Relaxed structures: GaInO3

A uniaxial stress strained GaInO3 along [0001]. Positive strain is tensile. The atoms and the rest of the lattice relaxed, so that the only stress is the imposed one.

GaInO3 (R32), -1.5% uniaxial strain along [0001], relaxed in r2SCAN (VASP):
{"group": "R32", "cell": {"a": 5.3, "c": 13.725}, "sites": [["Ga", "6c", 0, 0, 0.1055], ["In", "6c", 0, 0, 0.3911], ["O", "9d", 0, 0.7222, 0], ["O", "9e", 0, 0.324, 0.5]]}

GaInO3 (R32), -1.5% uniaxial strain along [0001], relaxed in PBEsol (VASP):
{"group": "R32", "cell": {"a": 5.304, "c": 13.707}, "sites": [["Ga", "6c", 0, 0, 0.1061], ["In", "6c", 0, 0, 0.3908], ["O", "9d", 0, 0.7228, 0], ["O", "9e", 0, 0.3231, 0.5]]}

GaInO3 (R32), -0.75% uniaxial strain along [0001], relaxed in r2SCAN (VASP):
{"group": "R32", "cell": {"a": 5.29, "c": 13.83}, "sites": [["Ga", "6c", 0, 0, 0.1052], ["In", "6c", 0, 0, 0.3917], ["O", "9d", 0, 0.722, 0], ["O", "9e", 0, 0.3241, 0.5]]}

GaInO3 (R32), -0.75% uniaxial strain along [0001], relaxed in PBEsol (VASP):
{"group": "R32", "cell": {"a": 5.294, "c": 13.811}, "sites": [["Ga", "6c", 0, 0, 0.1057], ["In", "6c", 0, 0, 0.3914], ["O", "9d", 0, 0.7226, 0], ["O", "9e", 0, 0.3233, 0.5]]}

GaInO3 (R32), +0.75% uniaxial strain along [0001], relaxed in r2SCAN (VASP):
{"group": "R32", "cell": {"a": 5.27, "c": 14.039}, "sites": [["Ga", "6c", 0, 0, 0.1044], ["In", "6c", 0, 0, 0.3928], ["O", "9d", 0, 0.7215, 0], ["O", "9e", 0, 0.3243, 0.5]]}

GaInO3 (R32), +0.75% uniaxial strain along [0001], relaxed in PBEsol (VASP):
{"group": "R32", "cell": {"a": 5.274, "c": 14.02}, "sites": [["Ga", "6c", 0, 0, 0.105], ["In", "6c", 0, 0, 0.3925], ["O", "9d", 0, 0.7221, 0], ["O", "9e", 0, 0.3235, 0.5]]}

GaInO3 (R32), +1.5% uniaxial strain along [0001], relaxed in r2SCAN (VASP):
{"group": "R32", "cell": {"a": 5.261, "c": 14.143}, "sites": [["Ga", "6c", 0, 0, 0.1041], ["In", "6c", 0, 0, 0.3933], ["O", "9d", 0, 0.7213, 0], ["O", "9e", 0, 0.3245, 0.5]]}

GaInO3 (R32), +1.5% uniaxial strain along [0001], relaxed in PBEsol (VASP):
{"group": "R32", "cell": {"a": 5.264, "c": 14.124}, "sites": [["Ga", "6c", 0, 0, 0.1047], ["In", "6c", 0, 0, 0.3931], ["O", "9d", 0, 0.7219, 0], ["O", "9e", 0, 0.3236, 0.5]]}

GaInO3 (R32), +1.5% uniaxial strain along [0001], other dimensions held, relaxed in r2SCAN (VASP):
{"group": "R32", "cell": {"a": 5.279, "c": 14.143}, "sites": [["Ga", "6c", 0, 0, 0.1042], ["In", "6c", 0, 0, 0.3932], ["O", "9d", 0, 0.7213, 0], ["O", "9e", 0, 0.3243, 0.5]]}

GaInO3 (R32), +1.5% uniaxial strain along [0001], other dimensions held, relaxed in PBEsol (VASP):
{"group": "R32", "cell": {"a": 5.284, "c": 14.124}, "sites": [["Ga", "6c", 0, 0, 0.1048], ["In", "6c", 0, 0, 0.3929], ["O", "9d", 0, 0.7219, 0], ["O", "9e", 0, 0.3234, 0.5]]}
